Relaxed structures: SnS2

In SnS2, one S atom in 18 was replaced by As or Te. All runs used one cell of 27 atoms, in which the atoms and the lattice relaxed.

As substituting for S in SnS2 (P-3m1), 1 in 18, relaxed in r2SCAN+D3(BJ) (VASP):
{"group": "R3m", "cell": {"a": 11.081, "c": 17.256}, "sites": [["As", "3a", 0, 0, 0.8724], ["S", "3a", 0, 0, 0.1916], ["S", "3a", 0, 0, 0.528], ["S", "9b", 0.1095, 0.5548, 0.028], ["S", "9b", 0.1108, 0.2216, 0.0238], ["S", "9b", 0.1109, 0.2219, 0.6943], ["S", "18c", 0.0026, 0.3405, 0.8612], ["Sn", "9b", 0.2208, 0.4416, 0.4483], ["Sn", "9b", 0.2216, 0.1108, 0.444], ["Sn", "9b", 0.222, 0.4441, 0.7751]]}

As substituting for S in SnS2 (P-3m1), 1 in 18, relaxed in rev-vdW-DF2 (VASP):
{"group": "R3m", "cell": {"a": 11.184, "c": 16.913}, "sites": [["As", "3a", 0, 0, 0.878], ["S", "3a", 0, 0, 0.1936], ["S", "3a", 0, 0, 0.5312], ["S", "9b", 0.109, 0.5545, 0.0257], ["S", "9b", 0.1107, 0.2214, 0.02], ["S", "9b", 0.1109, 0.2217, 0.6912], ["S", "18c", 0.0034, 0.3413, 0.864], ["Sn", "9b", 0.2212, 0.4424, 0.4489], ["Sn", "9b", 0.2213, 0.1106, 0.4442], ["Sn", "9b", 0.222, 0.4439, 0.7745]]}

Te substituting for S in SnS2 (P-3m1), 1 in 18, relaxed in r2SCAN+D3(BJ) (VASP):
{"group": "R3m", "cell": {"a": 11.049, "c": 18.131}, "sites": [["S", "3a", 0, 0, 0.1903], ["S", "3a", 0, 0, 0.5244], ["S", "9b", 0.1098, 0.5549, 0.6971], ["S", "9b", 0.1102, 0.5551, 0.363], ["S", "9b", 0.1104, 0.2208, 0.363], ["S", "18c", 0.0028, 0.3336, 0.1907], ["Sn", "9b", 0.2201, 0.4402, 0.4427], ["Sn", "9b", 0.2219, 0.4439, 0.7774], ["Sn", "9b", 0.2222, 0.4444, 0.1111], ["Te", "3a", 0, 0, 0.878]]}

Te substituting for S in SnS2 (P-3m1), 1 in 18, relaxed in rev-vdW-DF2 (VASP):
{"group": "R3m", "cell": {"a": 11.137, "c": 17.839}, "sites": [["S", "3a", 0, 0, 0.1927], ["S", "3a", 0, 0, 0.5273], ["S", "9b", 0.1093, 0.5547, 0.6947], ["S", "9b", 0.1098, 0.5549, 0.3601], ["S", "9b", 0.1102, 0.2204, 0.3607], ["S", "18c", 0.0024, 0.3335, 0.1933], ["Sn", "9b", 0.2201, 0.4402, 0.4422], ["Sn", "9b", 0.2218, 0.4437, 0.7774], ["Sn", "9b", 0.2222, 0.1111, 0.4449], ["Te", "3a", 0, 0, 0.8806]]}
